Relaxed structures: DyAl

Films of DyAl with (110) faces were cut to different thicknesses. Each has the bulk's composition, and bare surfaces. The in-plane lattice was held at the bulk's, and all atoms relaxed.

DyAl (Pm-3m), spin-polarized, relaxed in PBEsol (our DFT code):
{"group": "Pm-3m", "cell": {"a": 3.557}, "sites": [["Al", "1b", 0.5, 0.5, 0.5], ["Dy", "1a", 0, 0, 0]]}

DyAl (Pm-3m), spin-polarized, relaxed in BEEF-vdW (VASP):
{"group": "Pm-3m", "cell": {"a": 3.639}, "sites": [["Al", "1b", 0.5, 0.5, 0.5], ["Dy", "1a", 0, 0, 0]]}

DyAl (Pm-3m), spin-polarized, relaxed in r2SCAN (VASP):
{"group": "Pm-3m", "cell": {"a": 3.601}, "sites": [["Al", "1b", 0.5, 0.5, 0.5], ["Dy", "1a", 0, 0, 0]]}

The (110) surface of DyAl (Pm-3m), 5.0 Å film, spin-polarized, relaxed in PBEsol (our DFT code) (doubtful):
4
Lattice="3.5574 0 0 0 5.0309 0 0 0 15.5154" pbc="T T F"
Dy 0 2.515 6.136
Al 1.779 0 6.864
Al 1.779 2.515 8.651
Dy 0 0 9.379

The (110) surface of DyAl (Pm-3m), 5.0 Å film, spin-polarized, relaxed in BEEF-vdW (VASP):
4
Lattice="3.6393 0 0 0 5.1467 0 0 0 15.5154" pbc="T T F"
Dy 0 2.573 6.099
Al 1.82 0 6.866
Al 1.82 2.573 8.649
Dy 0 0 9.416

The (110) surface of DyAl (Pm-3m), 5.0 Å film, spin-polarized, relaxed in r2SCAN (our DFT code):
4
Lattice="3.601 0 0 0 5.0926 0 0 0 15.5154" pbc="T T F"
Dy 0 2.546 6.127
Al 1.801 0 6.856
Al 1.801 2.546 8.659
Dy 0 0 9.388

The (110) surface of DyAl (Pm-3m), 10.1 Å film, spin-polarized, relaxed in PBEsol (our DFT code):
8
Lattice="3.5574 0 0 0 5.0309 0 0 0 20.5463" pbc="T T F"
Dy 0 2.515 6.185
Al 1.779 0 6.724
Al 1.779 2.515 8.681
Dy 0 0 9.252
Dy 0 2.515 11.295
Al 1.779 0 11.865
Al 1.779 2.515 13.823
Dy 0 0 14.362
